Relaxed structures: CrSnO2

Biaxial strain was applied to CrSnO2 in the (11-20) plane. Positive strain is tensile. Indices refer to the conventional cell of the ordered crystal (P63/mmc). The atoms and the rest of the lattice relaxed, so that the only stress is the imposed one.

CrSnO2 (P63/mmc), spin-polarized, relaxed in HISS:
{"group": "P6_3/mmc", "cell": {"a": 3.042, "c": 13.029}, "sites": [["Cr", "2a", 0, 0, 0], ["O", "4f", "1/3", "2/3", 0.0748], ["Sn", "2c", "1/3", "2/3", 0.25]]}

CrSnO2 (P63/mmc), spin-polarized, relaxed in HSE06:
{"group": "P6_3/mmc", "cell": {"a": 3.054, "c": 13.073}, "sites": [["Cr", "2a", 0, 0, 0], ["O", "4f", "1/3", "2/3", 0.0745], ["Sn", "2c", "1/3", "2/3", 0.25]]}

CrSnO2 (P63/mmc), -0.75% biaxial strain in the (11-20) plane, spin-polarized, relaxed in r2SCAN:
{"group": "Cmcm", "cell": {"a": 3.076, "b": 5.258, "c": 12.992}, "sites": [["Cr", "4a", 0, 0, 0], ["O", "8f", 0, 0.3341, 0.5748], ["Sn", "4c", 0, 0.3345, 0.75]]}

CrSnO2 (P63/mmc), -0.75% biaxial strain in the (11-20) plane, spin-polarized, relaxed in PBEsol:
{"group": "Cmcm", "cell": {"a": 3.066, "b": 5.24, "c": 12.94}, "sites": [["Cr", "4a", 0, 0, 0], ["O", "8f", 0, 0.3342, 0.5737], ["Sn", "4c", 0, 0.3343, 0.75]]}

CrSnO2 (P63/mmc), -0.75% biaxial strain in the (11-20) plane, spin-polarized, relaxed in r2SCAN+rVV10:
{"group": "Cmcm", "cell": {"a": 3.066, "b": 5.241, "c": 12.952}, "sites": [["Cr", "4a", 0, 0, 0], ["O", "8f", 0, 0.3342, 0.575], ["Sn", "4c", 0, 0.3346, 0.75]]}

CrSnO2 (P63/mmc), -0.75% biaxial strain in the (11-20) plane, spin-polarized, relaxed in HISS:
{"group": "Cmcm", "cell": {"a": 3.065, "b": 5.23, "c": 12.931}, "sites": [["Cr", "4a", 0, 0, 0], ["O", "8f", 0, 0.3342, 0.5748], ["Sn", "4c", 0, 0.3344, 0.75]]}

CrSnO2 (P63/mmc), -0.75% biaxial strain in the (11-20) plane, spin-polarized, relaxed in HSE06:
{"group": "Cmcm", "cell": {"a": 3.077, "b": 5.251, "c": 12.974}, "sites": [["Cr", "4a", 0, 0, 0], ["O", "8f", 0, 0.3342, 0.5745], ["Sn", "4c", 0, 0.3341, 0.75]]}

CrSnO2 (P63/mmc), +0.75% biaxial strain in the (11-20) plane, spin-polarized, relaxed in r2SCAN:
{"group": "Cmcm", "cell": {"a": 3.04, "b": 5.337, "c": 13.189}, "sites": [["Cr", "4a", 0, 0, 0], ["O", "8f", 0, 0.3326, 0.0747], ["Sn", "4c", 0, 0.3321, 0.25]]}

CrSnO2 (P63/mmc), +0.75% biaxial strain in the (11-20) plane, spin-polarized, relaxed in PBEsol:
{"group": "Cmcm", "cell": {"a": 3.031, "b": 5.319, "c": 13.135}, "sites": [["Cr", "4a", 0, 0, 0], ["O", "8f", 0, 0.3326, 0.0735], ["Sn", "4c", 0, 0.3323, 0.25]]}

CrSnO2 (P63/mmc), +0.75% biaxial strain in the (11-20) plane, spin-polarized, relaxed in r2SCAN+rVV10:
{"group": "Cmcm", "cell": {"a": 3.031, "b": 5.32, "c": 13.148}, "sites": [["Cr", "4a", 0, 0, 0], ["O", "8f", 0, 0.3326, 0.0749], ["Sn", "4c", 0, 0.3319, 0.25]]}

CrSnO2 (P63/mmc), +0.75% biaxial strain in the (11-20) plane, spin-polarized, relaxed in HISS:
{"group": "Cmcm", "cell": {"a": 3.025, "b": 5.309, "c": 13.127}, "sites": [["Cr", "4a", 0, 0, 0], ["O", "8f", 0, 0.3327, 0.0747], ["Sn", "4c", 0, 0.3325, 0.25]]}

CrSnO2 (P63/mmc), +0.75% biaxial strain in the (11-20) plane, spin-polarized, relaxed in HSE06:
{"group": "Cmcm", "cell": {"a": 3.037, "b": 5.33, "c": 13.171}, "sites": [["Cr", "4a", 0, 0, 0], ["O", "8f", 0, 0.3327, 0.0745], ["Sn", "4c", 0, 0.3327, 0.25]]}

CrSnO2 (P63/mmc), +1.5% biaxial strain in the (11-20) plane, spin-polarized, relaxed in r2SCAN:
{"group": "Cmcm", "cell": {"a": 3.025, "b": 5.377, "c": 13.287}, "sites": [["Cr", "4a", 0, 0, 0], ["O", "8f", 0, 0.3321, 0.0746], ["Sn", "4c", 0, 0.3314, 0.25]]}

CrSnO2 (P63/mmc), +1.5% biaxial strain in the (11-20) plane, spin-polarized, relaxed in PBEsol:
{"group": "Cmcm", "cell": {"a": 3.016, "b": 5.359, "c": 13.233}, "sites": [["Cr", "4a", 0, 0, 0], ["O", "8f", 0, 0.3321, 0.0733], ["Sn", "4c", 0, 0.3316, 0.25]]}

CrSnO2 (P63/mmc), +1.5% biaxial strain in the (11-20) plane, spin-polarized, relaxed in r2SCAN+rVV10:
{"group": "Cmcm", "cell": {"a": 3.015, "b": 5.359, "c": 13.245}, "sites": [["Cr", "4a", 0, 0, 0], ["O", "8f", 0, 0.332, 0.0748], ["Sn", "4c", 0, 0.3311, 0.25]]}

CrSnO2 (P63/mmc), +1.5% biaxial strain in the (11-20) plane, other dimensions held, spin-polarized, relaxed in r2SCAN:
{"group": "Cmcm", "cell": {"a": 3.058, "b": 5.377, "c": 13.287}, "sites": [["Cr", "4a", 0, 0, 0], ["O", "8f", 0, 0.3327, 0.0742], ["Sn", "4c", 0, 0.3324, 0.25]]}

CrSnO2 (P63/mmc), +1.5% biaxial strain in the (11-20) plane, other dimensions held, spin-polarized, relaxed in PBEsol:
{"group": "Cmcm", "cell": {"a": 3.048, "b": 5.359, "c": 13.233}, "sites": [["Cr", "4a", 0, 0, 0], ["O", "8f", 0, 0.3326, 0.0729], ["Sn", "4c", 0, 0.3325, 0.25]]}

CrSnO2 (P63/mmc), +1.5% biaxial strain in the (11-20) plane, other dimensions held, spin-polarized, relaxed in r2SCAN+rVV10:
{"group": "Cmcm", "cell": {"a": 3.048, "b": 5.359, "c": 13.245}, "sites": [["Cr", "4a", 0, 0, 0], ["O", "8f", 0, 0.3326, 0.0744], ["Sn", "4c", 0, 0.3322, 0.25]]}

CrSnO2 (P63/mmc), +1.5% biaxial strain in the (11-20) plane, other dimensions held, spin-polarized, relaxed in HISS:
{"group": "Cmcm", "cell": {"a": 3.042, "b": 5.348, "c": 13.224}, "sites": [["Cr", "4a", 0, 0, 0], ["O", "8f", 0, 0.3327, 0.0743], ["Sn", "4c", 0, 0.3328, 0.25]]}

CrSnO2 (P63/mmc), +1.5% biaxial strain in the (11-20) plane, other dimensions held, spin-polarized, relaxed in HSE06:
{"group": "Cmcm", "cell": {"a": 3.054, "b": 5.37, "c": 13.269}, "sites": [["Cr", "4a", 0, 0, 0], ["O", "8f", 0, 0.3327, 0.074], ["Sn", "4c", 0, 0.3325, 0.25]]}
